Relaxed structures: PbO2

A uniaxial stress strained PbO2 along [110]. Positive strain is tensile. The atoms and the rest of the lattice relaxed, so that the only stress is the imposed one.

PbO2 (I4/m), relaxed in HSE06:
{"group": "I4/m", "cell": {"a": 11.167, "c": 3.349}, "sites": [["O", "8h", 0.0415, 0.6595, 0], ["O", "8h", 0.157, 0.212, 0.5], ["Pb", "8h", 0.1507, 0.335, 0]]}

PbO2 (I4/m), relaxed in r2SCAN:
{"group": "I4/m", "cell": {"a": 11.206, "c": 3.379}, "sites": [["O", "8h", 0.0414, 0.6597, 0], ["O", "8h", 0.1559, 0.2107, 0.5], ["Pb", "8h", 0.1509, 0.3351, 0]]}

PbO2 (I4/m), relaxed in r2SCAN+rVV10:
{"group": "I4/m", "cell": {"a": 11.137, "c": 3.375}, "sites": [["O", "8h", 0.0417, 0.6592, 0], ["O", "8h", 0.1553, 0.2091, 0.5], ["Pb", "8h", 0.1507, 0.3345, 0]]}

PbO2 (I4/m), -1.5% uniaxial strain along [110], relaxed in HSE06:
{"group": "C2/m", "cell": {"a": 15.559, "b": 3.354, "c": 10.986, "beta": 133.59}, "sites": [["O", "4i", 0.0418, 0, 0.7085], ["O", "4i", 0.1526, 0.5, 0.6114], ["O", "4i", 0.1596, 0.5, 0.3683], ["O", "4i", 0.2142, 0.5, 0.0602], ["Pb", "4i", 0.1481, 0, 0.4815], ["Pb", "4i", 0.1638, 0.5, 0.8169]]}

PbO2 (I4/m), -1.5% uniaxial strain along [110], relaxed in PBEsol:
{"group": "C2/m", "cell": {"a": 15.641, "b": 3.385, "c": 11.01, "beta": 133.37}, "sites": [["O", "4i", 0.0416, 0, 0.7123], ["O", "4i", 0.1501, 0.5, 0.609], ["O", "4i", 0.1589, 0.5, 0.3646], ["O", "4i", 0.2136, 0.5, 0.0622], ["Pb", "4i", 0.1481, 0, 0.4809], ["Pb", "4i", 0.163, 0.5, 0.8172]]}

PbO2 (I4/m), -1.5% uniaxial strain along [110], relaxed in r2SCAN:
{"group": "C2/m", "cell": {"a": 15.612, "b": 3.383, "c": 10.977, "beta": 133.33}, "sites": [["O", "4i", 0.0416, 0, 0.7113], ["O", "4i", 0.15, 0.5, 0.6087], ["O", "4i", 0.1596, 0.5, 0.3655], ["O", "4i", 0.2141, 0.5, 0.0621], ["Pb", "4i", 0.1477, 0, 0.4802], ["Pb", "4i", 0.163, 0.5, 0.8169]]}

PbO2 (I4/m), -3% uniaxial strain along [110], relaxed in HSE06:
{"group": "C2/m", "cell": {"a": 15.316, "b": 3.36, "c": 10.862, "beta": 132.43}, "sites": [["O", "4i", 0.0423, 0, 0.7137], ["O", "4i", 0.1485, 0.5, 0.6079], ["O", "4i", 0.1614, 0.5, 0.3681], ["O", "4i", 0.2146, 0.5, 0.0626], ["Pb", "4i", 0.1463, 0, 0.4789], ["Pb", "4i", 0.1637, 0.5, 0.8185]]}

PbO2 (I4/m), -3% uniaxial strain along [110], relaxed in PBEsol:
{"group": "C2/m", "cell": {"a": 15.409, "b": 3.386, "c": 10.753, "beta": 131.63}, "sites": [["O", "4i", 0.0414, 0, 0.7236], ["O", "4i", 0.1402, 0.5, 0.5993], ["O", "4i", 0.1629, 0.5, 0.3631], ["O", "4i", 0.2175, 0.5, 0.0703], ["Pb", "4i", 0.145, 0, 0.4747], ["Pb", "4i", 0.1607, 0.5, 0.8183]]}

PbO2 (I4/m), -3% uniaxial strain along [110], relaxed in r2SCAN:
{"group": "C2/m", "cell": {"a": 15.38, "b": 3.385, "c": 10.729, "beta": 131.62}, "sites": [["O", "4i", 0.0414, 0, 0.7216], ["O", "4i", 0.141, 0.5, 0.6], ["O", "4i", 0.1634, 0.5, 0.3641], ["O", "4i", 0.2177, 0.5, 0.0697], ["Pb", "4i", 0.1447, 0, 0.4743], ["Pb", "4i", 0.1609, 0.5, 0.8181]]}

PbO2 (I4/m), -4.5% uniaxial strain along [110], relaxed in HSE06:
{"group": "C2/m", "cell": {"a": 15.083, "b": 3.364, "c": 10.687, "beta": 131.04}, "sites": [["O", "4i", 0.0423, 0, 0.7205], ["O", "4i", 0.1428, 0.5, 0.6027], ["O", "4i", 0.1641, 0.5, 0.3673], ["O", "4i", 0.2161, 0.5, 0.0669], ["Pb", "4i", 0.1439, 0, 0.4748], ["Pb", "4i", 0.1628, 0.5, 0.8197]]}

PbO2 (I4/m), -4.5% uniaxial strain along [110], relaxed in PBEsol:
{"group": "C2/m", "cell": {"a": 15.177, "b": 3.389, "c": 10.602, "beta": 130.36}, "sites": [["O", "4i", 0.0414, 0, 0.7295], ["O", "4i", 0.1357, 0.5, 0.5954], ["O", "4i", 0.1652, 0.5, 0.3625], ["O", "4i", 0.2184, 0.5, 0.0736], ["Pb", "4i", 0.143, 0, 0.4714], ["Pb", "4i", 0.1602, 0.5, 0.8197]]}

PbO2 (I4/m), -4.5% uniaxial strain along [110], relaxed in r2SCAN:
{"group": "C2/m", "cell": {"a": 15.148, "b": 3.388, "c": 10.574, "beta": 130.34}, "sites": [["O", "4i", 0.0415, 0, 0.7276], ["O", "4i", 0.1365, 0.5, 0.596], ["O", "4i", 0.1658, 0.5, 0.3635], ["O", "4i", 0.2187, 0.5, 0.0731], ["Pb", "4i", 0.1427, 0, 0.4708], ["Pb", "4i", 0.1604, 0.5, 0.8195]]}

PbO2 (I4/m), -4.5% uniaxial strain along [110], relaxed in r2SCAN+rVV10:
{"group": "C2/m", "cell": {"a": 15.076, "b": 3.377, "c": 10.301, "beta": 129.44}, "sites": [["O", "4i", 0.0408, 0, 0.7363], ["O", "4i", 0.1295, 0.5, 0.5878], ["O", "4i", 0.1687, 0.5, 0.3595], ["O", "4i", 0.2224, 0.5, 0.0808], ["Pb", "4i", 0.141, 0, 0.4649], ["Pb", "4i", 0.1577, 0.5, 0.8194]]}

PbO2 (I4/m), -4.5% uniaxial strain along [110], other dimensions held, relaxed in HSE06:
{"group": "C2/m", "cell": {"a": 15.084, "b": 3.349, "c": 10.921, "beta": 133.68}, "sites": [["O", "4i", 0.0419, 0, 0.3853], ["O", "4i", 0.1542, 0.5, 0.95], ["O", "4i", 0.1616, 0.5, 0.7071], ["O", "4i", 0.2078, 0.5, 0.3641], ["Pb", "4i", 0.1502, 0, 0.8202], ["Pb", "4i", 0.166, 0.5, 0.5187]]}

PbO2 (I4/m), -4.5% uniaxial strain along [110], other dimensions held, relaxed in PBEsol:
{"group": "C2/m", "cell": {"a": 15.163, "b": 3.381, "c": 10.977, "beta": 133.68}, "sites": [["O", "4i", 0.0422, 0, 0.3863], ["O", "4i", 0.1522, 0.5, 0.9503], ["O", "4i", 0.1631, 0.5, 0.7091], ["O", "4i", 0.2058, 0.5, 0.3604], ["Pb", "4i", 0.1504, 0, 0.8207], ["Pb", "4i", 0.1663, 0.5, 0.5189]]}

PbO2 (I4/m), -4.5% uniaxial strain along [110], other dimensions held, relaxed in r2SCAN:
{"group": "C2/m", "cell": {"a": 15.134, "b": 3.379, "c": 10.956, "beta": 133.68}, "sites": [["O", "4i", 0.0422, 0, 0.3862], ["O", "4i", 0.153, 0.5, 0.9506], ["O", "4i", 0.1619, 0.5, 0.7078], ["O", "4i", 0.2062, 0.5, 0.3615], ["Pb", "4i", 0.15, 0, 0.8205], ["Pb", "4i", 0.1663, 0.5, 0.5193]]}
